Computed properties of RuCuAl2 (Cmme)

The starting structure is that of IrCuAl2 (Cmme), with Ir replaced by Ru.

VASP relaxed the cell in PBE, with PBE PAW potentials (Al, Cu, Ru_pv), a 500 eV cutoff, Gaussian smearing of 0.1 eV. A copy was also relaxed with the machine-learned potential MACE-MPA-0.

Computing times, on virtual CPUs of a shared server
Method | k-points | One run
PBE (VASP) | 9×9×7 | 5.1 min on 2 CPUs
MACE-MPA-0 | n/a | under 1 s on 1 CPU
One run is the wall time to compute the 8-atom cell from scratch, at fixed geometry with those k-points, plus any analysis of its bands, orbitals and charges, which differs between methods.

The density of states is a broadened average over interpolated bands, and can be 20% or more from the value at the Fermi level itself. The k-mesh alone can make changes of about 3% in the density of states, so its trend here is hardly resolved.

Property | PBE | MACE-MPA-0
Formation energy (eV/atom) | −0.493 | −0.522
Volume per atom (Å³) | 13.53 | 13.53
Bulk modulus (GPa) | n/a | 162
Density of states at E_F (states/eV per atom) | 0.49 | n/a

It has no band gap in PBE, and the states at the Fermi level are mainly Ru d.

At 0 K, MACE-MPA-0 finds no imaginary vibration in a supercell of 64 atoms.

The crystal is orthorhombic (Cmme). Its primitive cell in extended XYZ format, in Å:
8
Lattice="-4.1077 0 2.5534 4.1077 0 2.5534 0 5.1617 0" pbc="T T T"
Al 0 2.581 1.277
Al 0 2.581 3.83
Al -2.054 0.944 2.553
Al 2.054 4.218 2.553
Cu 0 0 1.277
Cu 0 0 3.83
Ru 2.054 1.623 2.553
Ru -2.054 3.538 2.553